Relaxed structures: Hf3Ta4NbC8

One point defect at a time was put into Hf3Ta4NbC8: Nb-on-Hf antisite (site 2 of 3); Hf vacancy (site 3 of 3); Ta vacancy (site 4 of 4). The perfect cell has 48 atoms. Its lattice was held, and the atoms relaxed.

Hf3Ta4NbC8 (Cm), relaxed in r2SCAN:
{"group": "Cm", "cell": {"a": 5.537, "b": 3.197, "c": 21.028, "beta": 95.04}, "sites": [["C", "2a", 0.0625, 0, 0.1873], ["C", "2a", 0.0641, 0.5, 0.6926], ["C", "2a", 0.1857, 0.5, 0.0571], ["C", "2a", 0.1872, 0, 0.5618], ["C", "2a", 0.312, 0, 0.9359], ["C", "2a", 0.3136, 0.5, 0.4408], ["C", "2a", 0.4369, 0, 0.3105], ["C", "2a", 0.4379, 0.5, 0.8139], ["Hf", "2a", 0.1249, 0, 0.3749], ["Hf", "2a", 0.3745, 0, 0.1233], ["Hf", "2a", 0.3756, 0.5, 0.627], ["Nb", "2a", 0.2498, 0.5, 0.2491], ["Ta", "2a", 0.0004, 0.5, 0.5012], ["Ta", "2a", 0.125, 0.5, 0.8749], ["Ta", "2a", 0.2509, 0, 0.753], ["Ta", "2a", 0.4989, 0.5, 0.9966]]}

Hf3Ta4NbC8 (Cm), relaxed in PBEsol:
{"group": "Cm", "cell": {"a": 5.504, "b": 3.177, "c": 20.906, "beta": 95.03}, "sites": [["C", "2a", 0.0626, 0, 0.1877], ["C", "2a", 0.0641, 0.5, 0.6924], ["C", "2a", 0.1859, 0.5, 0.0574], ["C", "2a", 0.1872, 0, 0.5617], ["C", "2a", 0.312, 0, 0.936], ["C", "2a", 0.3135, 0.5, 0.4405], ["C", "2a", 0.4368, 0, 0.3103], ["C", "2a", 0.4379, 0.5, 0.8139], ["Hf", "2a", 0.1249, 0, 0.3748], ["Hf", "2a", 0.3746, 0, 0.1234], ["Hf", "2a", 0.3756, 0.5, 0.6269], ["Nb", "2a", 0.2498, 0.5, 0.2491], ["Ta", "2a", 0.0004, 0.5, 0.5011], ["Ta", "2a", 0.125, 0.5, 0.8749], ["Ta", "2a", 0.2508, 0, 0.7529], ["Ta", "2a", 0.499, 0.5, 0.9968]]}

A neutral Nb-on-Hf antisite (site 2 of 3) in Hf3Ta4NbC8 (Cm), 48-atom cell, relaxed in r2SCAN:
48
Lattice="0 5.5369 0 4.7951 2.7684 0 -1.5984 -0.9228 -20.9472" pbc="T T T"
C 0 0 -19.74
C 1.598 2.769 -19.74
C 3.196 5.537 -19.74
Hf 1.598 0.925 -18.354
Hf -0.002 3.69 -18.354
Hf 3.198 3.69 -18.354
C 0 1.846 -17.014
C 3.197 1.846 -17.014
C 1.599 4.614 -16.995
Nb -0.011 0.007 -15.704
Nb 1.599 2.755 -15.704
Nb 3.208 5.543 -15.704
C 0.005 3.694 -14.422
C 3.192 3.694 -14.422
C 1.598 6.454 -14.422
Hf 0 1.846 -13.09
Hf 3.197 1.846 -13.09
Nb 1.599 4.615 -13.115
C 1.598 2.771 -11.733
C 0.002 5.535 -11.733
C 3.194 5.535 -11.733
Ta 1.597 0.927 -10.47
Ta -0.005 3.688 -10.47
Ta 3.2 3.688 -10.47
C 0 1.846 -9.189
C 3.197 1.846 -9.189
C 1.598 4.614 -9.207
Hf -0.002 0.001 -7.825
Hf 1.598 2.766 -7.825
Hf 3.199 5.538 -7.824
C 1.599 0.923 -6.448
C 0 3.691 -6.448
C 3.197 3.691 -6.448
Ta 0.002 1.846 -5.178
Ta 3.198 1.847 -5.178
Ta 1.598 4.614 -5.182
C 0 0 -3.901
C 1.598 2.769 -3.901
C 3.197 5.537 -3.901
Ta 1.597 0.922 -2.619
Ta 0 3.691 -2.619
Ta 3.196 3.691 -2.619
C 0 1.846 -1.34
C 1.599 4.614 -1.34
C 3.197 7.382 -1.34
Ta 0 0 -0.069
Ta 1.599 2.769 -0.069
Ta 3.198 5.537 -0.064

A neutral Nb-on-Hf antisite (site 2 of 3) in Hf3Ta4NbC8 (Cm), 48-atom cell, relaxed in PBEsol:
48
Lattice="0 5.5036 0 4.7662 2.7518 0 -1.5887 -0.9173 -20.8251" pbc="T T T"
C 0 0 -19.619
C 1.589 2.752 -19.619
C 3.177 5.504 -19.619
Hf 1.589 0.918 -18.244
Hf -0.001 3.668 -18.244
Hf 3.178 3.668 -18.244
C 0 1.835 -16.906
C 3.178 1.835 -16.906
C 1.589 4.586 -16.89
Nb -0.008 0.005 -15.612
Nb 1.589 2.742 -15.612
Nb 3.185 5.508 -15.613
C 0.008 3.674 -14.341
C 3.169 3.674 -14.341
C 1.589 6.412 -14.341
Hf 0 1.834 -13.016
Hf 3.178 1.835 -13.016
Nb 1.589 4.587 -13.032
C 1.589 2.759 -11.672
C 0.006 5.5 -11.672
C 3.171 5.5 -11.672
Ta 1.588 0.922 -10.412
Ta -0.005 3.666 -10.412
Ta 3.181 3.666 -10.412
C 1.588 4.586 -9.155
C 0 1.834 -9.139
C 3.177 1.835 -9.139
Hf -0.001 0.001 -7.782
Hf 1.589 2.75 -7.782
Hf 3.179 5.504 -7.781
C 1.589 0.917 -6.414
C 0 3.669 -6.414
C 3.178 3.669 -6.414
Ta 0.001 1.835 -5.15
Ta 3.178 1.835 -5.15
Ta 1.589 4.586 -5.153
C 0 0 -3.879
C 1.589 2.752 -3.879
C 3.177 5.504 -3.878
Ta 1.588 0.917 -2.603
Ta 0 3.669 -2.603
Ta 3.177 3.669 -2.603
C 0 1.835 -1.33
C 3.177 1.834 -1.33
C 1.589 4.586 -1.33
Ta 0 0 -0.063
Ta 1.589 2.752 -0.063
Ta 3.178 5.504 -0.06

A neutral Hf vacancy (site 3 of 3) in Hf3Ta4NbC8 (Cm), 48-atom cell, relaxed in r2SCAN:
47
Lattice="0 5.5369 0 4.7951 2.7684 0 -1.5984 -0.9228 -20.9472" pbc="T T T"
C -0.003 -0.002 -19.751
C 1.601 2.767 -19.751
C 3.197 5.54 -19.751
Hf 1.596 0.921 -18.364
Hf 0.003 3.691 -18.364
Hf 3.197 3.694 -18.364
C 0 1.846 -17.025
C 3.197 1.846 -17.022
C 1.599 4.614 -17.025
Nb 0.003 0.002 -15.727
Nb 1.596 2.77 -15.73
Nb 3.197 5.534 -15.73
C 1.595 0.921 -14.434
C 0.001 3.694 -14.434
C 3.199 3.691 -14.434
Hf 3.19 1.842 -13.081
Hf 0 1.853 -13.079
Hf 1.605 4.61 -13.079
C 0 0 -11.713
C 1.599 2.768 -11.721
C 3.197 5.537 -11.721
Ta 1.566 0.904 -10.392
Ta 0 3.73 -10.391
Ta 3.23 3.672 -10.391
C 3.149 1.818 -9.232
C 0 1.9 -9.232
C 1.645 4.587 -9.232
Hf 1.599 2.768 -7.808
Hf 3.196 5.537 -7.808
C 1.644 0.949 -6.392
C 0 3.639 -6.393
C 3.151 3.718 -6.393
Ta 0 1.786 -5.236
Ta 3.249 1.876 -5.235
Ta 1.547 4.644 -5.236
C 0 0 -3.907
C 1.598 2.768 -3.89
C 3.196 5.537 -3.89
Ta 1.582 0.913 -2.619
Ta 0 3.71 -2.618
Ta 3.213 3.682 -2.618
C 0 1.845 -1.35
C 3.197 1.846 -1.35
C 1.598 4.614 -1.35
Ta 0 0 -0.056
Ta 1.598 2.767 -0.088
Ta 3.196 5.537 -0.088

A neutral Hf vacancy (site 3 of 3) in Hf3Ta4NbC8 (Cm), 48-atom cell, relaxed in PBEsol:
47
Lattice="0 5.5036 0 4.7662 2.7518 0 -1.5887 -0.9173 -20.8251" pbc="T T T"
C -0.001 -0.001 -19.631
C 1.59 2.751 -19.631
C 3.177 5.505 -19.631
Hf 1.587 0.916 -18.255
Hf 0.002 3.669 -18.255
Hf 3.178 3.671 -18.255
C 0 1.835 -16.917
C 3.178 1.835 -16.915
C 1.589 4.586 -16.917
Nb 0.002 0.001 -15.635
Nb 1.587 2.753 -15.637
Nb 3.178 5.501 -15.637
C 1.586 0.916 -14.352
C 0 3.672 -14.352
C 3.18 3.668 -14.352
Hf 0 1.841 -13.004
Hf 3.171 1.831 -13.005
Hf 1.594 4.583 -13.004
C 1.589 2.751 -11.65
C 3.177 5.504 -11.65
C 0 0 -11.646
Ta 1.558 0.9 -10.337
Ta 0 3.705 -10.337
Ta 3.208 3.651 -10.337
C 3.14 1.813 -9.168
C 0 1.877 -9.168
C 1.625 4.565 -9.168
Hf 1.589 2.751 -7.765
Hf 3.177 5.504 -7.765
C 1.625 0.938 -6.368
C 0 3.628 -6.368
C 3.142 3.69 -6.368
Ta 0 1.78 -5.203
Ta 3.225 1.862 -5.202
Ta 1.542 4.614 -5.203
C 0 0 -3.887
C 1.589 2.751 -3.876
C 3.177 5.504 -3.876
Ta 1.576 0.91 -2.607
Ta 0 3.684 -2.606
Ta 3.191 3.662 -2.606
C 0 1.834 -1.342
C 3.178 1.835 -1.342
C 1.589 4.586 -1.342
Ta 0 0 -0.059
Ta 1.588 2.751 -0.081
Ta 3.177 5.503 -0.081

A neutral Ta vacancy (site 4 of 4) in Hf3Ta4NbC8 (Cm), 48-atom cell, relaxed in r2SCAN:
47
Lattice="0 5.5369 0 4.7951 2.7684 0 -1.5984 -0.9228 -20.9472" pbc="T T T"
C 0 0 -19.766
C 1.598 2.768 -19.766
C 3.197 5.537 -19.757
Hf 1.594 0.925 -18.392
Hf 0.004 3.694 -18.392
Hf 3.197 3.687 -18.392
C -0.003 1.848 -17.038
C 1.601 4.616 -17.038
C 3.197 7.379 -17.038
Nb 0 0 -15.738
Nb 1.598 2.769 -15.738
Nb 3.199 5.538 -15.737
C 1.599 0.923 -14.447
C 0 3.691 -14.446
C 3.197 3.692 -14.447
Hf -0.001 1.846 -13.095
Hf 1.598 4.614 -13.095
Hf 3.197 7.382 -13.095
C 0 0 -11.709
C 1.598 2.768 -11.709
C 3.197 5.537 -11.709
Ta 1.598 0.922 -10.44
Ta -0.002 3.69 -10.441
Ta 3.196 3.691 -10.44
C 0 1.849 -9.164
C 1.595 4.612 -9.164
C 3.199 7.38 -9.164
Hf 0 0.005 -7.785
Hf 1.603 2.766 -7.785
Hf 3.193 5.535 -7.785
C 1.599 0.923 -6.425
C 0 3.691 -6.435
C 3.197 3.692 -6.425
Ta 0 1.903 -5.111
Ta 1.55 4.586 -5.111
Ta 3.246 7.354 -5.111
C 0 0.039 -3.919
C 1.632 2.749 -3.919
C 3.163 5.517 -3.921
Ta 1.598 0.923 -2.625
Ta 3.197 3.691 -2.625
C 0 1.806 -1.32
C 3.162 1.865 -1.32
C 1.633 4.634 -1.319
Ta 1.551 2.795 -0.133
Ta 0 5.483 -0.133
Ta 3.242 5.563 -0.132

A neutral Ta vacancy (site 4 of 4) in Hf3Ta4NbC8 (Cm), 48-atom cell, relaxed in PBEsol:
47
Lattice="0 5.5036 0 4.7662 2.7518 0 -1.5887 -0.9173 -20.8251" pbc="T T T"
C 0 0 -19.651
C 1.588 2.752 -19.651
C 3.178 5.504 -19.639
Hf 1.585 0.919 -18.283
Hf 0.004 3.671 -18.282
Hf 3.177 3.665 -18.283
C -0.003 1.837 -16.934
C 1.592 4.588 -16.934
C 3.178 7.335 -16.934
Nb 0 0 -15.646
Nb 1.589 2.752 -15.646
Nb 3.179 5.504 -15.645
C 1.589 0.917 -14.368
C 0 3.669 -14.367
C 3.178 3.669 -14.368
Hf -0.001 1.835 -13.02
Hf 1.588 4.586 -13.02
Hf 3.178 7.337 -13.02
C 0 0 -11.645
C 1.589 2.752 -11.645
C 3.178 5.504 -11.644
Ta 1.589 0.917 -10.38
Ta -0.001 3.668 -10.382
Ta 3.177 3.669 -10.38
C 0 1.838 -9.11
C 1.586 4.585 -9.11
C 3.18 7.336 -9.11
Hf 0 0.004 -7.742
Hf 1.593 2.75 -7.742
Hf 3.174 5.502 -7.742
C 1.589 0.917 -6.385
C 0 3.669 -6.397
C 3.178 3.669 -6.385
Ta 0 1.886 -5.087
Ta 1.545 4.561 -5.087
Ta 3.222 7.313 -5.087
C 0 0.026 -3.887
C 1.612 2.739 -3.887
C 3.154 5.49 -3.887
Ta 1.589 0.917 -2.608
Ta 3.177 3.669 -2.608
C 0 1.807 -1.321
C 3.154 1.848 -1.321
C 1.613 4.6 -1.32
Ta 1.546 2.776 -0.124
Ta 0 5.454 -0.124
Ta 3.219 5.527 -0.123
